Monoclinic Cd2HgZn5S8 from first principles

This crystal was modelled from Hg3Zn5S8 (Pm; itself made from ZnS by substitution) by replacing 66.7% of the Hg by Cd in an ordered pattern.

LDA: plane-wave DFT (VASP), gave the structure
HSE06@PBE: hybrid DFT (GPAW), at the LDA geometry
PET-OMat-S: machine-learned potential, relaxed for itself

Computing times, on virtual CPUs of a shared server
Method | k-points | One run
LDA (VASP) | 4×6×2 | not given
GLLB-SC (GPAW) | 4×6×2 | 83 s on 8 CPUs
HSE06@PBE (GPAW) | 2×4×1 | 2.7 min on 6 CPUs
PET-OMat-S | n/a | under 1 s on 1 CPU
One run is the wall time to compute the 16-atom cell from scratch, at fixed geometry with those k-points, plus any analysis of its bands, orbitals and charges, which differs between methods.

Spin-orbit coupling is left out of the properties listed below, though the crystal holds Hg. The formation energy's elemental references include the S8 molecule.

The crystal is monoclinic (Pm). Its primitive cell in extended XYZ format, in Å:
16
Lattice="0 6.7598 -0.0038 -3.8511 0 0 0 0.0254 12.6826" pbc="T T T"
S -1.926 2.426 2.285
S 0 0.971 5.558
S -1.926 2.386 8.833
S 0 1.138 12.091
S 0 5.513 2.295
S -1.926 4.665 5.45
S 0 5.508 8.671
S -1.926 4.556 11.869
Zn -1.926 2.34 12.669
Zn 0 5.627 12.672
Zn -1.926 4.549 3.133
Zn 0 5.596 6.349
Zn -1.926 4.543 9.55
Cd 0 1.102 3.085
Cd 0 1.056 9.601
Hg -1.926 2.345 6.344

Band gap (eV): LDA gives 1.14, HSE06@PBE gives 2.38
Formation energy (eV/atom): LDA gives −0.734, PET-OMat-S gives −0.666
Volume per atom (Å³): LDA gives 20.63, PET-OMat-S gives 22.40
Bulk modulus (GPa): PET-OMat-S gives 61
Harmonic-mean electron mass (m_e): LDA gives 0.137

In LDA the gap is direct; the valence edge is mainly S p; the conduction edge is mainly S s and Zn s. The force field Stillinger-Weber disagrees on the bulk modulus, giving 83 GPa.

At 0 K, PET-OMat-S finds no imaginary vibration in a supercell of 64 atoms.